Relaxed structures: Ge3Si2

In Ge3Si2, every Ge atom was replaced by C or Sn. Each began in the structure of Ge3Si2, and the atoms and the lattice relaxed within its symmetry.

Ge3Si2 (R3m), relaxed in PBEsol:
{"group": "R3m", "cell": {"a": 3.937, "c": 48.177}, "sites": [["Ge", "3a", 0, 0, 0.0005], ["Ge", "3a", 0, 0, 0.1505], ["Ge", "3a", 0, 0, 0.5499], ["Ge", "3a", 0, 0, 0.601], ["Ge", "3a", 0, 0, 0.7486], ["Ge", "3a", 0, 0, 0.7995], ["Si", "3a", 0, 0, 0.2002], ["Si", "3a", 0, 0, 0.3503], ["Si", "3a", 0, 0, 0.3989], ["Si", "3a", 0, 0, 0.9506]]}

C3Si2 (R3m), relaxed in PBEsol:
{"group": "R3m", "cell": {"a": 2.991, "c": 37.526}, "sites": [["C", "3a", 0, 0, 0.1494], ["C", "3a", 0, 0, 0.5508], ["C", "3a", 0, 0, 0.5933], ["C", "3a", 0, 0, 0.7612], ["C", "3a", 0, 0, 0.802], ["C", "3a", 0, 0, 0.9946], ["Si", "3a", 0, 0, 0.1995], ["Si", "3a", 0, 0, 0.3456], ["Si", "3a", 0, 0, 0.4093], ["Si", "3a", 0, 0, 0.9444]]}
